Relaxed structures: CsCuO2

Biaxial strain was applied to CsCuO2 in the (001) plane. Positive strain is tensile. The atoms and the rest of the lattice relaxed, so that the only stress is the imposed one.

CsCuO2 (Cmcm), -1.5% biaxial strain in the (001) plane, relaxed in PBEsol (VASP):
{"group": "Cmcm", "cell": {"a": 5.181, "b": 11.807, "c": 5.473}, "sites": [["Cs", "4c", 0, 0.3154, 0.75], ["Cu", "4c", 0, 0.0022, 0.75], ["O", "8f", 0, 0.1024, 0.0041]]}

CsCuO2 (Cmcm), -0.75% biaxial strain in the (001) plane, relaxed in PBEsol (VASP):
{"group": "Cmcm", "cell": {"a": 5.22, "b": 11.897, "c": 5.462}, "sites": [["Cs", "4c", 0, 0.3152, 0.75], ["Cu", "4c", 0, 0.0021, 0.75], ["O", "8f", 0, 0.1019, 0.004]]}

CsCuO2 (Cmcm), +0.75% biaxial strain in the (001) plane, relaxed in PBEsol (VASP):
{"group": "Cmcm", "cell": {"a": 5.299, "b": 12.076, "c": 5.442}, "sites": [["Cs", "4c", 0, 0.3146, 0.75], ["Cu", "4c", 0, 0.0019, 0.75], ["O", "8f", 0, 0.1009, 0.0037]]}

CsCuO2 (Cmcm), +1.5% biaxial strain in the (001) plane, relaxed in PBEsol (VASP):
{"group": "Cmcm", "cell": {"a": 5.339, "b": 12.166, "c": 5.433}, "sites": [["Cs", "4c", 0, 0.3144, 0.75], ["Cu", "4c", 0, 0.0018, 0.75], ["O", "8f", 0, 0.1004, 0.0036]]}

CsCuO2 (Cmcm), +1.5% biaxial strain in the (001) plane, other dimensions held, relaxed in PBEsol (VASP):
{"group": "Cmcm", "cell": {"a": 5.339, "b": 12.166, "c": 5.451}, "sites": [["Cs", "4c", 0, 0.3142, 0.75], ["Cu", "4c", 0, 0.0018, 0.75], ["O", "8f", 0, 0.1002, 0.0036]]}
